Relaxed structures: Sc6BC

In Sc6BC, every B atom was replaced by Si or Ge. Each began in the structure of Sc6BC, and the atoms and the lattice relaxed within its symmetry.

Sc6SiC (P2/m), relaxed in PBEsol (VASP):
{"group": "P2/m", "cell": {"a": 6.456, "b": 3.214, "c": 8.288, "beta": 99.03}, "sites": [["C", "1f", 0, 0.5, 0.5], ["Sc", "1a", 0, 0, 0], ["Sc", "1e", 0.5, 0.5, 0], ["Sc", "2m", 0.1737, 0, 0.6546], ["Sc", "2n", 0.2334, 0.5, 0.3213], ["Si", "1g", 0.5, 0, 0.5]]}

Sc6GeC (P2/m), relaxed in PBEsol (VASP):
{"group": "P2/m", "cell": {"a": 6.508, "b": 3.228, "c": 8.272, "beta": 98.75}, "sites": [["C", "1f", 0, 0.5, 0.5], ["Ge", "1g", 0.5, 0, 0.5], ["Sc", "1a", 0, 0, 0], ["Sc", "1e", 0.5, 0.5, 0], ["Sc", "2m", 0.1709, 0, 0.655], ["Sc", "2n", 0.23, 0.5, 0.3196]]}
